Crystal record: BePb3S3Se (Pmmm)

This crystal was derived from MgPb3S3Se (Pmmm; itself made from PbS by substitution) by replacing Mg by Be.

How was it computed?
Structure relaxed by r2SCAN in the program VASP. Relaxed separately: PBEsol (VASP) and the machine-learned potential PET-MAD-S 1.6.

Computing times, on virtual CPUs of a shared Intel Xeon server
Method | k-points | One run
r2SCAN (VASP) | 9×7×5 | 6.1 min on 2 CPUs
PBEsol (VASP) | 9×7×5 | 2.4 min on 1 CPU
TASK (VASP) | 9×7×5 | 13 min on 2 CPUs
HSE06 (VASP) | 8×6×6 | 27 min on 16 CPUs
PET-MAD-S 1.6 | n/a | under 1 s on 1 CPU
One run is the wall time to compute the 8-atom cell from scratch, at fixed geometry with those k-points, plus any analysis of its bands, orbitals and charges, which differs between methods. HSE06 (VASP) takes its exact exchange from every second k-point along each axis.

A machine-learned potential finds that this structure, once disturbed, distorts and gains at least 259 meV per atom. The formation energy's elemental references include the S8 molecule. The density of states is a broadened average over interpolated bands, and can be 20% or more from the value at the Fermi level itself.

Where are the atoms?
The crystal is orthorhombic (Pmmm). Its primitive cell in fractional coordinates:
a, b, c = 3.818, 5.894, 8.586 Å; α, β, γ = 90°, 90°, 90°
Be 0.5 0.5 0.5
S 0 0.5 0.3193
S 0.5 0 0.5
S 0 0.5 0.6807
Se 0.5 0 0
Pb 0 0 0.7294
Pb 0.5 0.5 0
Pb 0 0 0.2706

What does the calculation predict?
Property | r2SCAN | PBEsol | PET-MAD-S 1.6
Formation energy (eV/atom) | −0.434 | −0.346 | −0.452
Volume per atom (Å³) | 24.15 | 23.28 | 24.18
Density of states at E_F (states/eV per atom) | 0.09 | 0.11 | n/a

It has no band gap in r2SCAN, and the states at the Fermi level are mainly S p and Pb p. It has none in HSE06 either.

What is known of its stability?
At 0 K, PET-MAD-S 1.6 finds it unstable, with imaginary vibration at the zone centre (down to 302i cm⁻¹).